Relaxed structures: InGa3Se4

One point defect at a time was put into InGa3Se4: In-on-Ga antisite (site 1 of 3); Ga vacancy (site 3 of 3). The perfect cell has 32 atoms. Its lattice was held, and the atoms relaxed.

A neutral In-on-Ga antisite (site 1 of 3) in InGa3Se4 (P3m1), 32-atom cell, relaxed in PBE+D3(BJ) (GPAW):
{"group": "P3m1", "cell": {"a": 7.672, "c": 16.088}, "sites": [["Ga", "1a", 0, 0, 0.4225], ["Ga", "1a", 0, 0, 0.5749], ["Ga", "3d", 0.169, 0.3381, 0.0878], ["Ga", "3d", 0.5007, 0.0014, 0.5749], ["Ga", "3d", 0.5007, 0.0014, 0.4228], ["In", "1c", "2/3", "1/3", 0.0819], ["In", "1c", "2/3", "1/3", 0.9116], ["In", "3d", 0.1683, 0.3366, 0.9249], ["Se", "1a", 0, 0, 0.1569], ["Se", "1a", 0, 0, 0.8406], ["Se", "1b", "1/3", "2/3", 0.3523], ["Se", "1b", "1/3", "2/3", 0.6453], ["Se", "3d", 0.0085, 0.5043, 0.8336], ["Se", "3d", 0.0107, 0.5053, 0.1634], ["Se", "3d", 0.3329, 0.1665, 0.6471], ["Se", "3d", 0.3331, 0.1666, 0.3503]]}

A neutral Ga vacancy (site 3 of 3) in InGa3Se4 (P3m1), 32-atom cell, relaxed in PBE+D3(BJ) (GPAW):
31
Lattice="3.8359 -6.644 0 -7.6718 0 0 0 0 -16.0875" pbc="T T T"
In 1.891 -3.328 -14.867
In -3.857 -0.005 -14.862
In -0.025 -0.009 -14.866
In -1.928 -3.321 -14.829
Se -1.943 -5.551 -13.461
Se 1.895 -5.543 -13.464
Se -3.868 -2.218 -13.462
Se -0.007 -2.212 -13.446
Se -3.914 -4.456 -10.418
Se -0.197 -4.402 -10.241
Se -2.01 -1.261 -10.242
Se -6.14 -1.31 -9.936
Ga 1.798 -5.586 -9.382
Ga -2.078 -5.605 -9.151
Ga -3.992 -2.29 -9.152
Ga -0.313 -2.375 -8.508
Ga 2.052 -5.441 -6.941
Ga -1.774 -5.468 -6.711
Ga -3.72 -2.1 -6.712
Se 0.17 -3.96 -6.301
Se -1.441 -1.17 -6.304
Se -3.761 -4.369 -5.652
Se -5.437 -0.908 -5.502
Se 1.891 -5.545 -2.588
Se -0.029 -2.223 -2.581
Se -1.934 -5.528 -2.545
Se -3.843 -2.22 -2.546
Ga -1.928 -3.32 -1.368
Ga 1.89 -3.33 -1.413
Ga -3.852 -0.001 -1.399
Ga -0.028 -0.009 -1.412
